Relaxed structures: BaSr2CaTe4

Biaxial strain was applied to BaSr2CaTe4 in the (100) plane. Positive strain is tensile. Indices refer to the conventional cell of the ordered crystal (P2/m). On the hexagonal axes of the simpler crystal in which Ca and Ba aren't told apart, (100) is of the type {0001}. The atoms and the rest of the lattice relaxed, so that the only stress is the imposed one.

BaSr2CaTe4 (P2/m), relaxed in r2SCAN+SOC (our DFT code):
{"group": "P2/m", "cell": {"a": 8.236, "b": 4.756, "c": 8.243, "beta": 109.44}, "sites": [["Ba", "1a", 0, 0, 0], ["Ca", "1f", 0, 0.5, 0.5], ["Sr", "1e", 0.5, 0.5, 0], ["Sr", "1g", 0.5, 0, 0.5], ["Te", "2m", 0.2462, 0, 0.7375], ["Te", "2n", 0.2546, 0.5, 0.2631]]}

BaSr2CaTe4 (P2/m), relaxed in rev-vdW-DF2 (CP2K):
{"group": "P2/m", "cell": {"a": 8.191, "b": 4.729, "c": 8.199, "beta": 109.44}, "sites": [["Ba", "1a", 0, 0, 0], ["Ca", "1f", 0, 0.5, 0.5], ["Sr", "1e", 0.5, 0.5, 0], ["Sr", "1g", 0.5, 0, 0.5], ["Te", "2m", 0.2466, 0, 0.7367], ["Te", "2n", 0.2557, 0.5, 0.2643]]}

BaSr2CaTe4 (P2/m), -0.5% biaxial strain in the (100) plane, relaxed in r2SCAN (our DFT code):
{"group": "P2/m", "cell": {"a": 8.202, "b": 4.732, "c": 8.264, "beta": 109.27}, "sites": [["Ba", "1a", 0, 0, 0], ["Ca", "1e", 0.5, 0.5, 0], ["Sr", "1f", 0, 0.5, 0.5], ["Sr", "1g", 0.5, 0, 0.5], ["Te", "2m", 0.2626, 0, 0.7539], ["Te", "2n", 0.2631, 0.5, 0.2548]]}

BaSr2CaTe4 (P2/m), -0.5% biaxial strain in the (100) plane, relaxed in PBEsol (our DFT code):
{"group": "P2/m", "cell": {"a": 8.075, "b": 4.661, "c": 8.142, "beta": 109.28}, "sites": [["Ba", "1a", 0, 0, 0], ["Ca", "1e", 0.5, 0.5, 0], ["Sr", "1f", 0, 0.5, 0.5], ["Sr", "1g", 0.5, 0, 0.5], ["Te", "2m", 0.2628, 0, 0.7542], ["Te", "2n", 0.2631, 0.5, 0.2545]]}

BaSr2CaTe4 (P2/m), -0.5% biaxial strain in the (100) plane, relaxed in r2SCAN+SOC (our DFT code):
{"group": "P2/m", "cell": {"a": 8.201, "b": 4.732, "c": 8.263, "beta": 109.27}, "sites": [["Ba", "1a", 0, 0, 0], ["Ca", "1e", 0.5, 0.5, 0], ["Sr", "1f", 0, 0.5, 0.5], ["Sr", "1g", 0.5, 0, 0.5], ["Te", "2m", 0.2626, 0, 0.7539], ["Te", "2n", 0.2631, 0.5, 0.2548]]}

BaSr2CaTe4 (P2/m), -0.5% biaxial strain in the (100) plane, relaxed in rev-vdW-DF2 (CP2K):
{"group": "P2/m", "cell": {"a": 8.158, "b": 4.706, "c": 8.219, "beta": 109.28}, "sites": [["Ba", "1a", 0, 0, 0], ["Ca", "1e", 0.5, 0.5, 0], ["Sr", "1f", 0, 0.5, 0.5], ["Sr", "1g", 0.5, 0, 0.5], ["Te", "2m", 0.2634, 0, 0.7535], ["Te", "2n", 0.2643, 0.5, 0.2559]]}

BaSr2CaTe4 (P2/m), +0.5% biaxial strain in the (100) plane, relaxed in r2SCAN (our DFT code):
{"group": "P2/m", "cell": {"a": 8.208, "b": 4.78, "c": 8.284, "beta": 109.61}, "sites": [["Ba", "1a", 0, 0, 0], ["Ca", "1f", 0, 0.5, 0.5], ["Sr", "1e", 0.5, 0.5, 0], ["Sr", "1g", 0.5, 0, 0.5], ["Te", "2m", 0.2463, 0, 0.7376], ["Te", "2n", 0.2545, 0.5, 0.2631]]}

BaSr2CaTe4 (P2/m), +0.5% biaxial strain in the (100) plane, relaxed in PBEsol (our DFT code):
{"group": "P2/m", "cell": {"a": 8.081, "b": 4.708, "c": 8.156, "beta": 109.63}, "sites": [["Ba", "1a", 0, 0, 0], ["Ca", "1f", 0, 0.5, 0.5], ["Sr", "1e", 0.5, 0.5, 0], ["Sr", "1g", 0.5, 0, 0.5], ["Te", "2m", 0.2459, 0, 0.7374], ["Te", "2n", 0.2542, 0.5, 0.2631]]}

BaSr2CaTe4 (P2/m), +0.5% biaxial strain in the (100) plane, relaxed in r2SCAN+SOC (our DFT code):
{"group": "P2/m", "cell": {"a": 8.208, "b": 4.779, "c": 8.284, "beta": 109.61}, "sites": [["Ba", "1a", 0, 0, 0], ["Ca", "1f", 0, 0.5, 0.5], ["Sr", "1e", 0.5, 0.5, 0], ["Sr", "1g", 0.5, 0, 0.5], ["Te", "2m", 0.2463, 0, 0.7376], ["Te", "2n", 0.2545, 0.5, 0.2631]]}

BaSr2CaTe4 (P2/m), +0.5% biaxial strain in the (100) plane, relaxed in rev-vdW-DF2 (CP2K):
{"group": "P2/m", "cell": {"a": 8.163, "b": 4.753, "c": 8.24, "beta": 109.62}, "sites": [["Ba", "1a", 0, 0, 0], ["Ca", "1f", 0, 0.5, 0.5], ["Sr", "1e", 0.5, 0.5, 0], ["Sr", "1g", 0.5, 0, 0.5], ["Te", "2m", 0.2467, 0, 0.7368], ["Te", "2n", 0.2556, 0.5, 0.2643]]}

BaSr2CaTe4 (P2/m), +1% biaxial strain in the (100) plane, relaxed in r2SCAN (our DFT code):
{"group": "P2/m", "cell": {"a": 8.181, "b": 4.803, "c": 8.325, "beta": 109.78}, "sites": [["Ba", "1a", 0, 0, 0], ["Ca", "1f", 0, 0.5, 0.5], ["Sr", "1e", 0.5, 0.5, 0], ["Sr", "1g", 0.5, 0, 0.5], ["Te", "2m", 0.2464, 0, 0.7377], ["Te", "2n", 0.2543, 0.5, 0.2631]]}

BaSr2CaTe4 (P2/m), +1% biaxial strain in the (100) plane, relaxed in PBEsol (our DFT code):
{"group": "P2/m", "cell": {"a": 8.051, "b": 4.732, "c": 8.197, "beta": 109.81}, "sites": [["Ba", "1a", 0, 0, 0], ["Ca", "1f", 0, 0.5, 0.5], ["Sr", "1e", 0.5, 0.5, 0], ["Sr", "1g", 0.5, 0, 0.5], ["Te", "2m", 0.246, 0, 0.7375], ["Te", "2n", 0.254, 0.5, 0.263]]}

BaSr2CaTe4 (P2/m), +1% biaxial strain in the (100) plane, relaxed in r2SCAN+SOC (our DFT code):
{"group": "P2/m", "cell": {"a": 8.18, "b": 4.803, "c": 8.325, "beta": 109.78}, "sites": [["Ba", "1a", 0, 0, 0], ["Ca", "1f", 0, 0.5, 0.5], ["Sr", "1e", 0.5, 0.5, 0], ["Sr", "1g", 0.5, 0, 0.5], ["Te", "2m", 0.2464, 0, 0.7377], ["Te", "2n", 0.2543, 0.5, 0.2631]]}

BaSr2CaTe4 (P2/m), +1% biaxial strain in the (100) plane, relaxed in rev-vdW-DF2 (CP2K):
{"group": "P2/m", "cell": {"a": 8.135, "b": 4.776, "c": 8.281, "beta": 109.79}, "sites": [["Ba", "1a", 0, 0, 0], ["Ca", "1f", 0, 0.5, 0.5], ["Sr", "1e", 0.5, 0.5, 0], ["Sr", "1g", 0.5, 0, 0.5], ["Te", "2m", 0.2468, 0, 0.7369], ["Te", "2n", 0.2555, 0.5, 0.2643]]}

BaSr2CaTe4 (P2/m), +1% biaxial strain in the (100) plane, other dimensions held, relaxed in r2SCAN (our DFT code):
{"group": "P2/m", "cell": {"a": 8.245, "b": 4.803, "c": 8.325, "beta": 109.62}, "sites": [["Ba", "1a", 0, 0, 0], ["Ca", "1f", 0, 0.5, 0.5], ["Sr", "1e", 0.5, 0.5, 0], ["Sr", "1g", 0.5, 0, 0.5], ["Te", "2m", 0.2463, 0, 0.7377], ["Te", "2n", 0.2544, 0.5, 0.263]]}

BaSr2CaTe4 (P2/m), +1% biaxial strain in the (100) plane, other dimensions held, relaxed in PBEsol (our DFT code):
{"group": "P2/m", "cell": {"a": 8.121, "b": 4.732, "c": 8.197, "beta": 109.63}, "sites": [["Ba", "1a", 0, 0, 0], ["Ca", "1f", 0, 0.5, 0.5], ["Sr", "1e", 0.5, 0.5, 0], ["Sr", "1g", 0.5, 0, 0.5], ["Te", "2m", 0.2459, 0, 0.7375], ["Te", "2n", 0.2542, 0.5, 0.2629]]}

BaSr2CaTe4 (P2/m), +1% biaxial strain in the (100) plane, other dimensions held, relaxed in r2SCAN+SOC (our DFT code):
{"group": "P2/m", "cell": {"a": 8.245, "b": 4.803, "c": 8.325, "beta": 109.62}, "sites": [["Ba", "1a", 0, 0, 0], ["Ca", "1f", 0, 0.5, 0.5], ["Sr", "1e", 0.5, 0.5, 0], ["Sr", "1g", 0.5, 0, 0.5], ["Te", "2m", 0.2463, 0, 0.7377], ["Te", "2n", 0.2544, 0.5, 0.263]]}

BaSr2CaTe4 (P2/m), +1% biaxial strain in the (100) plane, other dimensions held, relaxed in rev-vdW-DF2 (CP2K):
{"group": "P2/m", "cell": {"a": 8.2, "b": 4.776, "c": 8.281, "beta": 109.62}, "sites": [["Ba", "1a", 0, 0, 0], ["Ca", "1f", 0, 0.5, 0.5], ["Sr", "1e", 0.5, 0.5, 0], ["Sr", "1g", 0.5, 0, 0.5], ["Te", "2m", 0.2467, 0, 0.7369], ["Te", "2n", 0.2556, 0.5, 0.2642]]}
